Relaxed structures: Sc3Pd2Ni

One point defect at a time was put into Sc3Pd2Ni: Ni vacancy; O interstitial. The perfect cell has 24 atoms. Its lattice was held, and the atoms relaxed.

Sc3Pd2Ni (P4/mmm), relaxed in r2SCAN+rVV10:
{"group": "P4/mmm", "cell": {"a": 3.209, "c": 9.862}, "sites": [["Ni", "1d", 0.5, 0.5, 0.5], ["Pd", "2h", 0.5, 0.5, 0.17], ["Sc", "1a", 0, 0, 0], ["Sc", "2g", 0, 0, 0.3457]]}

A neutral Ni vacancy in Sc3Pd2Ni (P4/mmm), 24-atom cell, relaxed in r2SCAN:
{"group": "I4/mmm", "cell": {"a": 6.44, "c": 19.8}, "sites": [["Ni", "2b", 0, 0, 0.5], ["Ni", "4c", 0, 0.5, 0], ["Pd", "4e", 0, 0, 0.168], ["Pd", "4e", 0, 0, 0.3367], ["Pd", "8g", 0, 0.5, 0.1644], ["Sc", "8f", 0.25, 0.25, 0.25], ["Sc", "16m", 0.2494, 0.2494, 0.0765]]}

A neutral Ni vacancy in Sc3Pd2Ni (P4/mmm), 24-atom cell, relaxed in PBEsol:
{"group": "I4/mmm", "cell": {"a": 6.389, "c": 19.629}, "sites": [["Ni", "2a", 0, 0, 0], ["Ni", "4c", 0, 0.5, 0], ["Pd", "4e", 0, 0, 0.1634], ["Pd", "4e", 0, 0, 0.332], ["Pd", "8g", 0, 0.5, 0.1644], ["Sc", "8f", 0.25, 0.25, 0.25], ["Sc", "16m", 0.2493, 0.2493, 0.4233]]}

A neutral Ni vacancy in Sc3Pd2Ni (P4/mmm), 24-atom cell, relaxed in r2SCAN+rVV10:
{"group": "I4/mmm", "cell": {"a": 6.417, "c": 19.724}, "sites": [["Ni", "2a", 0, 0, 0], ["Ni", "4c", 0, 0.5, 0], ["Pd", "4e", 0, 0, 0.1631], ["Pd", "4e", 0, 0, 0.3319], ["Pd", "8g", 0, 0.5, 0.1644], ["Sc", "8f", 0.25, 0.25, 0.25], ["Sc", "16m", 0.249, 0.249, 0.4236]]}

A neutral O interstitial in Sc3Pd2Ni (P4/mmm), 24-atom cell, relaxed in r2SCAN:
{"group": "Imm2", "cell": {"a": 6.44, "b": 6.44, "c": 19.8}, "sites": [["Ni", "4d", 0, 0.2273, 0.5052], ["Ni", "4d", 0, 0.2542, 0.0065], ["O", "2b", 0, 0.5, 0.8314], ["Pd", "4d", 0, 0.1922, 0.8477], ["Pd", "4d", 0, 0.2419, 0.1718], ["Pd", "4d", 0, 0.2511, 0.6673], ["Pd", "4d", 0, 0.2584, 0.339], ["Sc", "4c", 0.2412, 0.5, 0.4346], ["Sc", "4c", 0.2419, 0.5, 0.7592], ["Sc", "4c", 0.2465, 0.5, 0.9234], ["Sc", "4c", 0.2471, 0.5, 0.0811], ["Sc", "4c", 0.2483, 0.5, 0.2516], ["Sc", "4c", 0.2496, 0.5, 0.5853]]}

A neutral O interstitial in Sc3Pd2Ni (P4/mmm), 24-atom cell, relaxed in PBEsol:
25
Lattice="0 6.3893 0 -6.3893 0 0 3.1947 -3.1947 9.8145" pbc="T T T"
Sc -3.195 0.015 0.064
Sc -3.195 3.108 0.064
O -3.195 1.561 1.481
Pd -4.848 4.756 1.633
Pd -1.541 4.756 1.633
Pd -5.156 1.562 1.817
Pd -1.233 1.562 1.817
Sc -3.195 -0.017 3.294
Sc -3.195 3.14 3.295
Sc 0 -0.099 3.51
Sc 0 3.222 3.51
Ni -4.764 1.562 4.917
Ni -1.625 1.562 4.917
Ni -4.643 4.756 4.91
Ni -1.746 4.756 4.91
Sc -3.195 -0.013 6.396
Sc -3.195 3.136 6.396
Sc 0 -0.037 6.467
Sc 0 3.159 6.467
Pd -1.591 -1.633 8.078
Pd 1.591 -1.633 8.078
Pd -1.542 1.561 8.17
Pd 1.542 1.561 8.17
Sc -3.195 -0.027 9.739
Sc -3.195 3.15 9.739

A neutral O interstitial in Sc3Pd2Ni (P4/mmm), 24-atom cell, relaxed in r2SCAN+rVV10:
{"group": "Imm2", "cell": {"a": 6.417, "b": 6.417, "c": 19.724}, "sites": [["Ni", "4d", 0, 0.2459, 0.4952], ["Ni", "4d", 0, 0.2726, 0.994], ["O", "2a", 0, 0, 0.3207], ["Pd", "4d", 0, 0.2414, 0.8279], ["Pd", "4d", 0, 0.2487, 0.1562], ["Pd", "4d", 0, 0.2582, 0.6605], ["Pd", "4d", 0, 0.3078, 0.3363], ["Sc", "4c", 0.241, 0, 0.9233], ["Sc", "4c", 0.242, 0, 0.2479], ["Sc", "4c", 0.2462, 0, 0.4121], ["Sc", "4c", 0.247, 0, 0.5699], ["Sc", "4c", 0.2483, 0, 0.7403], ["Sc", "4c", 0.2495, 0, 0.0739]]}
